Relaxed structures: CuInTe2

Films of CuInTe2 with (010) faces were cut to different thicknesses. Each has the bulk's composition, and bare surfaces. Indices refer to the conventional cell of the ordered crystal (C2/m). On the hexagonal axes of the simpler crystal in which Cu and In aren't told apart, (010) is of the type {11-20}. The in-plane lattice was held at the bulk's, and all atoms relaxed.

CuInTe2 (C2/m), relaxed in PBE (GPAW):
{"group": "C2/m", "cell": {"a": 7.151, "b": 4.15, "c": 7.203, "beta": 109.2}, "sites": [["Cu", "2a", 0, 0, 0], ["In", "2d", 0, 0.5, 0.5], ["Te", "4i", 0.2419, 0.5, 0.2161]]}

The (010) surface of CuInTe2 (C2/m), 4.1 Å film, relaxed in PBE (GPAW):
8
Lattice="7.2031 -0.0015 0 -2.35 6.7537 0 0 0 15.0701" pbc="T T F"
Te 1.81 1.387 5.715
Te 3.042 5.153 5.715
Cu 4.852 6.646 6.298
In 1.251 6.647 7.288
In 2.426 3.27 7.782
Cu 6.027 3.269 8.772
Te 4.217 1.776 9.355
Te 0.635 4.763 9.355

The (010) surface of CuInTe2 (C2/m), 6.2 Å film, relaxed in PBE (GPAW):
12
Lattice="7.2031 -0.0015 0 -2.35 6.7537 0 0 0 17.1402" pbc="T T F"
In 1.251 6.647 6.07
Te 0.723 1.553 6.645
Te 4.128 4.986 6.645
Cu 6.027 3.269 7.186
Te 4.641 1.442 8.57
In 2.426 3.27 8.57
Te 0.21 5.098 8.57
Cu 4.852 6.646 8.57
Cu 6.027 3.269 9.955
Te 0.723 1.553 10.495
Te 4.128 4.986 10.495
In 1.251 6.647 11.07

The (010) surface of CuInTe2 (C2/m), 8.3 Å film, relaxed in PBE (GPAW):
16
Lattice="7.2031 -0.0015 0 -2.35 6.7537 0 0 0 19.2104" pbc="T T F"
Te 0.863 1.642 6.419
Te 3.989 4.897 6.419
In 1.251 6.647 6.534
Cu 6.027 3.269 6.977
Cu 4.852 6.646 8.233
In 2.426 3.27 8.265
Te 4.971 1.525 8.641
Te -0.12 5.015 8.641
Te 1.055 1.638 10.569
Te 3.796 4.901 10.569
In 1.251 6.647 10.946
Cu 6.027 3.269 10.977
Cu 4.852 6.646 12.233
In 2.426 3.27 12.676
Te 5.164 1.52 12.791
Te -0.312 5.019 12.791
